Relaxed structures: GaAs

In GaAs, one Ga atom in 32 was replaced by Sb or Pt. All runs used one cell of 64 atoms, in which the atoms and the lattice relaxed.

Sb substituting for Ga in GaAs (Pa-3), 1 in 32, relaxed in r2SCAN (our DFT code):
{"group": "R3", "cell": {"a": 19.825, "c": 12.007}, "sites": [["As", "3a", 0, 0, 0.3413], ["As", "3a", 0, 0, 0.6403], ["As", "9b", 0.0013, 0.5013, 0.6439], ["As", "9b", 0.0017, 0.5022, 0.3591], ["As", "9b", 0.0081, 0.3776, 0.8819], ["As", "9b", 0.0132, 0.8822, 0.8828], ["As", "9b", 0.0358, 0.8209, 0.2135], ["As", "9b", 0.0481, 0.202, 0.4532], ["As", "9b", 0.0484, 0.7027, 0.4526], ["As", "9b", 0.1441, 0.0136, 0.1232], ["As", "9b", 0.1559, 0.4525, 0.4533], ["As", "9b", 0.1794, 0.7143, 0.2126], ["Ga", "3a", 0, 0, 0.8445], ["Ga", "9b", 0.0007, 0.5004, 0.1581], ["Ga", "9b", 0.0221, 0.8864, 0.382], ["Ga", "9b", 0.0229, 0.3886, 0.3876], ["Ga", "9b", 0.0298, 0.8118, 0.7194], ["Ga", "9b", 0.0518, 0.199, 0.948], ["Ga", "9b", 0.0523, 0.6972, 0.9479], ["Ga", "9b", 0.1355, 0.0218, 0.6146], ["Ga", "9b", 0.139, 0.4403, 0.9541], ["Ga", "9b", 0.1661, 0.3336, 0.1777], ["Ga", "9b", 0.188, 0.7204, 0.7193], ["Sb", "3a", 0, 0, 0.1197]]}

Sb substituting for Ga in GaAs (Pa-3), 1 in 32, relaxed in PBEsol (our DFT code):
{"group": "R3", "cell": {"a": 19.735, "c": 11.93}, "sites": [["As", "3a", 0, 0, 0.3405], ["As", "3a", 0, 0, 0.6348], ["As", "9b", 0.0014, 0.5022, 0.3622], ["As", "9b", 0.0018, 0.5019, 0.6415], ["As", "9b", 0.0055, 0.3764, 0.8804], ["As", "9b", 0.0117, 0.8818, 0.8817], ["As", "9b", 0.0367, 0.8228, 0.2126], ["As", "9b", 0.0476, 0.7038, 0.4536], ["As", "9b", 0.0477, 0.203, 0.4541], ["As", "9b", 0.1429, 0.0113, 0.1257], ["As", "9b", 0.1576, 0.4533, 0.4545], ["As", "9b", 0.178, 0.7136, 0.2117], ["Ga", "3a", 0, 0, 0.8413], ["Ga", "9b", 0.0006, 0.5002, 0.1584], ["Ga", "9b", 0.0223, 0.8873, 0.3822], ["Ga", "9b", 0.0233, 0.3892, 0.388], ["Ga", "9b", 0.0294, 0.8113, 0.7196], ["Ga", "9b", 0.0518, 0.1984, 0.9483], ["Ga", "9b", 0.0525, 0.6967, 0.9476], ["Ga", "9b", 0.1358, 0.022, 0.6144], ["Ga", "9b", 0.1373, 0.4388, 0.9549], ["Ga", "9b", 0.1663, 0.3336, 0.1782], ["Ga", "9b", 0.1892, 0.7208, 0.7197], ["Sb", "3a", 0, 0, 0.1153]]}

Sb substituting for Ga in GaAs (Pa-3), 1 in 32, relaxed in HSE06 (VASP):
{"group": "R3", "cell": {"a": 19.801, "c": 11.989}, "sites": [["As", "3a", 0, 0, 0.3399], ["As", "3a", 0, 0, 0.639], ["As", "9b", 0.0015, 0.5014, 0.6426], ["As", "9b", 0.0016, 0.5022, 0.3605], ["As", "9b", 0.0073, 0.3772, 0.8817], ["As", "9b", 0.0126, 0.882, 0.8826], ["As", "9b", 0.0362, 0.8215, 0.2128], ["As", "9b", 0.0479, 0.2023, 0.4536], ["As", "9b", 0.0481, 0.7031, 0.4529], ["As", "9b", 0.143, 0.0122, 0.1244], ["As", "9b", 0.1565, 0.4527, 0.4537], ["As", "9b", 0.1788, 0.714, 0.212], ["Ga", "3a", 0, 0, 0.8438], ["Ga", "9b", 0.0008, 0.5004, 0.1592], ["Ga", "9b", 0.0225, 0.8868, 0.3817], ["Ga", "9b", 0.0232, 0.389, 0.3881], ["Ga", "9b", 0.0294, 0.8114, 0.7195], ["Ga", "9b", 0.0517, 0.1985, 0.948], ["Ga", "9b", 0.0525, 0.6969, 0.9475], ["Ga", "9b", 0.1358, 0.0222, 0.6144], ["Ga", "9b", 0.1383, 0.4398, 0.9545], ["Ga", "9b", 0.166, 0.3337, 0.1769], ["Ga", "9b", 0.1891, 0.7209, 0.7198], ["Sb", "3a", 0, 0, 0.1185]]}

Pt substituting for Ga in GaAs (Pa-3), 1 in 32, relaxed in r2SCAN (our DFT code):
{"group": "R3", "cell": {"a": 19.719, "c": 11.992}, "sites": [["As", "3a", 0, 0, 0.3385], ["As", "3a", 0, 0, 0.6405], ["As", "9b", 0.0003, 0.5003, 0.6426], ["As", "9b", 0.0111, 0.3805, 0.8816], ["As", "9b", 0.0132, 0.8819, 0.8818], ["As", "9b", 0.0359, 0.8206, 0.2136], ["As", "9b", 0.0475, 0.2017, 0.4526], ["As", "9b", 0.0482, 0.7024, 0.4524], ["As", "9b", 0.1299, 0.0109, 0.124], ["As", "9b", 0.1552, 0.4524, 0.4534], ["As", "9b", 0.1668, 0.3337, 0.6911], ["As", "9b", 0.1788, 0.7137, 0.2135], ["Ga", "3a", 0, 0, 0.8458], ["Ga", "9b", 0.0001, 0.5001, 0.1566], ["Ga", "9b", 0.021, 0.8855, 0.3825], ["Ga", "9b", 0.0214, 0.3863, 0.3867], ["Ga", "9b", 0.0319, 0.8129, 0.7194], ["Ga", "9b", 0.0511, 0.1978, 0.9516], ["Ga", "9b", 0.0519, 0.6977, 0.9482], ["Ga", "9b", 0.1357, 0.0214, 0.615], ["Ga", "9b", 0.1448, 0.4463, 0.9487], ["Ga", "9b", 0.1671, 0.8328, 0.177], ["Ga", "9b", 0.1897, 0.7192, 0.7201], ["Pt", "3a", 0, 0, 0.1383]]}

Pt substituting for Ga in GaAs (Pa-3), 1 in 32, relaxed in PBEsol (our DFT code) (doubtful: this method may have relaxed the cell to another structure than the given one):
{"group": "R3", "cell": {"a": 19.605, "c": 11.906}, "sites": [["As", "3a", 0, 0, 0.3316], ["As", "3a", 0, 0, 0.6704], ["As", "9b", 0.0107, 0.3808, 0.8798], ["As", "9b", 0.0114, 0.8788, 0.879], ["As", "9b", 0.038, 0.8238, 0.2126], ["As", "9b", 0.0462, 0.2011, 0.4556], ["As", "9b", 0.0469, 0.7035, 0.4528], ["As", "9b", 0.1284, 0.0085, 0.1208], ["As", "9b", 0.1568, 0.4526, 0.4524], ["As", "9b", 0.167, 0.3342, 0.9714], ["As", "9b", 0.167, 0.3344, 0.6935], ["As", "9b", 0.178, 0.7128, 0.2112], ["Ga", "3a", 0, 0, 0.8972], ["Ga", "9b", 0.0008, 0.5003, 0.1565], ["Ga", "9b", 0.021, 0.8879, 0.3818], ["Ga", "9b", 0.0215, 0.386, 0.3857], ["Ga", "9b", 0.0318, 0.8115, 0.7169], ["Ga", "9b", 0.0516, 0.1989, 0.9481], ["Ga", "9b", 0.0529, 0.6974, 0.947], ["Ga", "9b", 0.1319, 0.0215, 0.6177], ["Ga", "9b", 0.146, 0.4484, 0.9487], ["Ga", "9b", 0.1675, 0.8323, 0.1752], ["Ga", "9b", 0.1883, 0.718, 0.7193], ["Pt", "3a", 0, 0, 0.1229]]}

Pt substituting for Ga in GaAs (Pa-3), 1 in 32, relaxed in HSE06 (VASP):
{"group": "R3", "cell": {"a": 19.707, "c": 11.983}, "sites": [["As", "3a", 0, 0, 0.3372], ["As", "3a", 0, 0, 0.6383], ["As", "9b", 0.0004, 0.5005, 0.6417], ["As", "9b", 0.0103, 0.3803, 0.8814], ["As", "9b", 0.0125, 0.8817, 0.8812], ["As", "9b", 0.0363, 0.8215, 0.2128], ["As", "9b", 0.0472, 0.2021, 0.4531], ["As", "9b", 0.0479, 0.7027, 0.4525], ["As", "9b", 0.1293, 0.0097, 0.1254], ["As", "9b", 0.156, 0.4529, 0.4542], ["As", "9b", 0.1667, 0.3339, 0.692], ["As", "9b", 0.1783, 0.7133, 0.2131], ["Ga", "3a", 0, 0, 0.844], ["Ga", "9b", 0, 0.5001, 0.1572], ["Ga", "9b", 0.0214, 0.8857, 0.3822], ["Ga", "9b", 0.0219, 0.3865, 0.3872], ["Ga", "9b", 0.0318, 0.8126, 0.7195], ["Ga", "9b", 0.0514, 0.1975, 0.952], ["Ga", "9b", 0.0521, 0.6974, 0.9477], ["Ga", "9b", 0.136, 0.0217, 0.6151], ["Ga", "9b", 0.1443, 0.446, 0.9491], ["Ga", "9b", 0.1671, 0.8327, 0.1764], ["Ga", "9b", 0.1905, 0.7195, 0.7203], ["Pt", "3a", 0, 0, 0.1374]]}
